Relaxed structures: CoSn2

The amount of Sb in CoSn2 was varied, by putting it in place of one Sn atom in cells of 24 and 6 atoms. In each cell the atoms and the lattice relaxed.

CoSn2 (I4/mcm), relaxed in LDA (GPAW):
{"group": "I4/mcm", "cell": {"a": 6.204, "c": 5.36}, "sites": [["Co", "4a", 0, 0, 0.25], ["Sn", "8h", 0.1666, 0.3334, 0.5]]}

Sb substituting for Sn in CoSn2 (I4/mcm), 6.25% Sb, relaxed in r2SCAN (our DFT code):
{"group": "Imm2", "cell": {"a": 8.882, "b": 10.914, "c": 8.933}, "sites": [["Co", "8e", 0.2459, 0.3765, 0.2514], ["Co", "8e", 0.2493, 0.3747, 0.7486], ["Sb", "2b", 0, 0.5, 0.3353], ["Sn", "2a", 0, 0, 0.3335], ["Sn", "2a", 0, 0, 0.6672], ["Sn", "2b", 0, 0.5, 0.6699], ["Sn", "4c", 0.1662, 0, 0.0011], ["Sn", "4c", 0.1669, 0.5, 0.9984], ["Sn", "4d", 0, 0.248, 0.165], ["Sn", "4d", 0, 0.2487, 0.8323], ["Sn", "8e", 0.167, 0.2487, 0.5002]]}

Sb substituting for Sn in CoSn2 (I4/mcm), 6.25% Sb, relaxed in PBEsol (our DFT code):
{"group": "Imm2", "cell": {"a": 8.838, "b": 10.862, "c": 8.883}, "sites": [["Co", "8e", 0.2463, 0.3762, 0.2512], ["Co", "8e", 0.2492, 0.3747, 0.7487], ["Sb", "2b", 0, 0.5, 0.3353], ["Sn", "2a", 0, 0, 0.3338], ["Sn", "2a", 0, 0, 0.6668], ["Sn", "2b", 0, 0.5, 0.6691], ["Sn", "4c", 0.1659, 0, 0.001], ["Sn", "4c", 0.1665, 0.5, 0.9986], ["Sn", "4d", 0, 0.2482, 0.1648], ["Sn", "4d", 0, 0.2488, 0.833], ["Sn", "8e", 0.1666, 0.2489, 0.5001]]}

Sb substituting for Sn in CoSn2 (I4/mcm), 6.25% Sb, relaxed in r2SCAN+rVV10 (our DFT code):
{"group": "Imm2", "cell": {"a": 8.848, "b": 10.863, "c": 8.896}, "sites": [["Co", "8e", 0.2459, 0.3765, 0.2513], ["Co", "8e", 0.2493, 0.3747, 0.7486], ["Sb", "2b", 0, 0.5, 0.3354], ["Sn", "2a", 0, 0, 0.3337], ["Sn", "2a", 0, 0, 0.667], ["Sn", "2b", 0, 0.5, 0.6696], ["Sn", "4c", 0.166, 0, 0.0011], ["Sn", "4c", 0.1667, 0.5, 0.9984], ["Sn", "4d", 0, 0.248, 0.1648], ["Sn", "4d", 0, 0.2487, 0.8324], ["Sn", "8e", 0.1669, 0.2487, 0.5002]]}

Sb substituting for Sn in CoSn2 (I4/mcm), 6.25% Sb, relaxed in HSE06 (our DFT code):
{"group": "Imm2", "cell": {"a": 8.853, "b": 10.781, "c": 8.906}, "sites": [["Co", "8e", 0.2455, 0.377, 0.2516], ["Co", "8e", 0.2494, 0.3747, 0.7486], ["Sb", "2b", 0, 0.5, 0.3341], ["Sn", "2a", 0, 0, 0.3328], ["Sn", "2a", 0, 0, 0.6677], ["Sn", "2b", 0, 0.5, 0.6697], ["Sn", "4c", 0.1667, 0, 0.0011], ["Sn", "4c", 0.1674, 0.5, 0.9985], ["Sn", "4d", 0, 0.248, 0.1658], ["Sn", "4d", 0, 0.2489, 0.8314], ["Sn", "8e", 0.1679, 0.2488, 0.5003]]}

Sb substituting for Sn in CoSn2 (I4/mcm), 25% Sb, relaxed in r2SCAN (our DFT code):
6
Lattice="-3.0994 3.0994 2.762 3.0994 -3.0994 2.762 3.1826 3.1826 -2.762" pbc="T T T"
Sn 2.106 1.078 0
Sb 1.103 4.202 0
Co 0.001 0.001 1.381
Sn 2.076 -1.023 2.762
Sn 1.078 2.106 2.762
Co 0.001 0.001 4.143

Sb substituting for Sn in CoSn2 (I4/mcm), 25% Sb, relaxed in PBEsol (our DFT code):
6
Lattice="-3.092 3.092 2.7442 3.092 -3.092 2.7442 3.1597 3.1597 -2.7442" pbc="T T T"
Sn 2.096 1.066 0
Sb 1.086 4.177 0
Co 0.001 0.001 1.372
Sn 2.071 -1.021 2.744
Sn 1.066 2.096 2.744
Co 0.001 0.001 4.116

Sb substituting for Sn in CoSn2 (I4/mcm), 25% Sb, relaxed in LDA (GPAW):
6
Lattice="-3.0591 3.0591 2.7213 3.0591 -3.0591 2.7213 3.124 3.124 -2.7213" pbc="T T T"
Sn 2.072 1.054 0
Sb 1.073 4.132 0
Co 0.001 0.001 1.361
Sn 2.048 -1.012 2.721
Sn 1.054 2.072 2.721
Co 0.001 0.001 4.082

Sb substituting for Sn in CoSn2 (I4/mcm), 25% Sb, relaxed in r2SCAN+rVV10 (our DFT code):
6
Lattice="-3.0877 3.0877 2.7484 3.0877 -3.0877 2.7484 3.1693 3.1693 -2.7484" pbc="T T T"
Sn 2.098 1.072 0
Sb 1.096 4.184 0
Co 0.001 0.001 1.374
Sn 2.07 -1.018 2.748
Sn 1.072 2.098 2.748
Co 0.001 0.001 4.123

Sb substituting for Sn in CoSn2 (I4/mcm), 25% Sb, relaxed in HSE06 (our DFT code):
6
Lattice="-3.0698 3.0698 2.7403 3.0698 -3.0698 2.7403 3.1653 3.1653 -2.7403" pbc="T T T"
Co 3.164 3.164 -1.37
Sn 2.09 1.076 0
Sb 1.108 4.178 0
Co 3.164 3.164 1.37
Sn 2.059 -1.01 2.74
Sn 1.076 2.09 2.74
